Relaxed structures: Ni2Cu3

In Ni2Cu3, every Cu atom was replaced by Ru or Ag. Each began in the structure of Ni2Cu3, and the atoms and the lattice relaxed within its symmetry.

Ni2Cu3 (Immm), spin-polarized, relaxed in r2SCAN:
{"group": "Immm", "cell": {"a": 2.5, "b": 3.512, "c": 12.543}, "sites": [["Cu", "2a", 0, 0, 0], ["Cu", "4i", 0, 0, 0.3984], ["Ni", "4i", 0, 0, 0.2026]]}

Ni2Cu3 (Immm), spin-polarized, relaxed in HSE06 (doubtful):
{"group": "Immm", "cell": {"a": 2.568, "b": 3.587, "c": 12.824}, "sites": [["Cu", "2a", 0, 0, 0], ["Cu", "4i", 0, 0, 0.3997], ["Ni", "4i", 0, 0, 0.2011]]}

Ni2Ru3 (Immm), relaxed in r2SCAN:
{"group": "Immm", "cell": {"a": 2.629, "b": 3.689, "c": 12.818}, "sites": [["Ni", "4i", 0, 0, 0.2026], ["Ru", "2a", 0, 0, 0], ["Ru", "4i", 0, 0, 0.3965]]}

Ni2Ru3 (Immm), relaxed in PBEsol:
{"group": "Immm", "cell": {"a": 2.618, "b": 3.673, "c": 12.783}, "sites": [["Ni", "4i", 0, 0, 0.2024], ["Ru", "2a", 0, 0, 0], ["Ru", "4i", 0, 0, 0.3967]]}

Ni2Ru3 (Immm), relaxed in HSE06:
{"group": "Immm", "cell": {"a": 2.623, "b": 3.678, "c": 12.706}, "sites": [["Ni", "4i", 0, 0, 0.2022], ["Ru", "2a", 0, 0, 0], ["Ru", "4i", 0, 0, 0.3978]]}

Ni2Ag3 (I4/mmm), spin-polarized, relaxed in PBEsol:
{"group": "I4/mmm", "cell": {"a": 2.803, "c": 18.006}, "sites": [["Ag", "2a", 0, 0, 0], ["Ag", "4e", 0, 0, 0.3841], ["Ni", "4e", 0, 0, 0.2149]]}

Ni2Ag3 (Immm), held on the lattice of Ni2Cu3, relaxed in r2SCAN:
{"group": "Immm", "cell": {"a": 2.501, "b": 3.511, "c": 12.545}, "sites": [["Ag", "2a", 0, 0, 0], ["Ag", "4i", 0, 0, 0.3905], ["Ni", "4i", 0, 0, 0.2054]]}

Ni2Ag3 (Immm), held on the lattice of Ni2Cu3, relaxed in PBEsol:
{"group": "Immm", "cell": {"a": 2.478, "b": 3.529, "c": 12.432}, "sites": [["Ag", "2a", 0, 0, 0], ["Ag", "4i", 0, 0, 0.3909], ["Ni", "4i", 0, 0, 0.2049]]}

Ni2Ag3 (Immm), held on the lattice of Ni2Cu3, relaxed in HSE06:
{"group": "Immm", "cell": {"a": 2.569, "b": 3.587, "c": 12.828}, "sites": [["Ag", "2a", 0, 0, 0], ["Ag", "4i", 0, 0, 0.3903], ["Ni", "4i", 0, 0, 0.2052]]}
